Relaxed structures: BaSrTi2O6

Biaxial strain was applied to BaSrTi2O6 in the (001) plane. Positive strain is tensile. The atoms and the rest of the lattice relaxed, so that the only stress is the imposed one.

BaSrTi2O6 (Pm), relaxed in PBE (VASP):
{"group": "Pm", "cell": {"a": 4.041, "b": 3.959, "c": 8.073, "beta": 90.39}, "sites": [["Ba", "1a", 0.0043, 0, 0.9974], ["O", "1a", 0.4831, 0, 0.7494], ["O", "1a", 0.4861, 0, 0.2657], ["O", "1b", 0.4818, 0.5, 0.507], ["O", "1b", 0.4921, 0.5, 0.0134], ["O", "1b", 0.9789, 0.5, 0.7459], ["O", "1b", 0.9804, 0.5, 0.2654], ["Sr", "1a", 0.0155, 0, 0.4945], ["Ti", "1b", 0.5174, 0.5, 0.7344], ["Ti", "1b", 0.5202, 0.5, 0.2471]]}

BaSrTi2O6 (Pm), -1.2% biaxial strain in the (001) plane, relaxed in PBE (VASP):
{"group": "Pm", "cell": {"a": 3.992, "b": 3.912, "c": 8.243, "beta": 90.37}, "sites": [["Ba", "1a", 0.0014, 0, 0.9945], ["O", "1a", 0.485, 0, 0.7513], ["O", "1a", 0.4873, 0, 0.2686], ["O", "1b", 0.4892, 0.5, 0.5088], ["O", "1b", 0.4947, 0.5, 0.0191], ["O", "1b", 0.985, 0.5, 0.7471], ["O", "1b", 0.9862, 0.5, 0.2672], ["Sr", "1a", 0.0073, 0, 0.49], ["Ti", "1b", 0.5105, 0.5, 0.729], ["Ti", "1b", 0.5131, 0.5, 0.2445]]}

BaSrTi2O6 (Pm), +1.2% biaxial strain in the (001) plane, relaxed in PBE (VASP):
{"group": "Pm", "cell": {"a": 4.089, "b": 4.007, "c": 7.937, "beta": 90.3}, "sites": [["Ba", "1a", 0.0072, 0, 0.9996], ["O", "1a", 0.4838, 0, 0.7475], ["O", "1a", 0.4863, 0, 0.263], ["O", "1b", 0.4734, 0.5, 0.5049], ["O", "1b", 0.4884, 0.5, 0.0081], ["O", "1b", 0.9733, 0.5, 0.7443], ["O", "1b", 0.9746, 0.5, 0.2636], ["Sr", "1a", 0.0244, 0, 0.4981], ["Ti", "1b", 0.5231, 0.5, 0.74], ["Ti", "1b", 0.5252, 0.5, 0.2509]]}

BaSrTi2O6 (Pm), +2.4% biaxial strain in the (001) plane, relaxed in PBE (VASP):
{"group": "Pm", "cell": {"a": 4.138, "b": 4.054, "c": 7.843, "beta": 90.02}, "sites": [["Ba", "1a", 0.0101, 0, 0.0019], ["O", "1a", 0.4862, 0, 0.7447], ["O", "1a", 0.4863, 0, 0.2596], ["O", "1b", 0.4652, 0.5, 0.5021], ["O", "1b", 0.4844, 0.5, 0.0022], ["O", "1b", 0.9688, 0.5, 0.7425], ["O", "1b", 0.9689, 0.5, 0.2617], ["Sr", "1a", 0.0332, 0, 0.5019], ["Ti", "1b", 0.5282, 0.5, 0.7468], ["Ti", "1b", 0.5283, 0.5, 0.2567]]}

BaSrTi2O6 (Pm), +2.4% biaxial strain in the (001) plane, other dimensions held, relaxed in PBE (VASP):
{"group": "Pm", "cell": {"a": 4.138, "b": 4.054, "c": 8.073, "beta": 90.4}, "sites": [["Ba", "1a", 0.0095, 0, 0.9976], ["O", "1a", 0.4804, 0, 0.7491], ["O", "1a", 0.4855, 0, 0.2649], ["O", "1b", 0.4713, 0.5, 0.5073], ["O", "1b", 0.4885, 0.5, 0.0137], ["O", "1b", 0.9673, 0.5, 0.7454], ["O", "1b", 0.9706, 0.5, 0.2651], ["Sr", "1a", 0.0327, 0, 0.4945], ["Ti", "1b", 0.525, 0.5, 0.7349], ["Ti", "1b", 0.5289, 0.5, 0.2476]]}
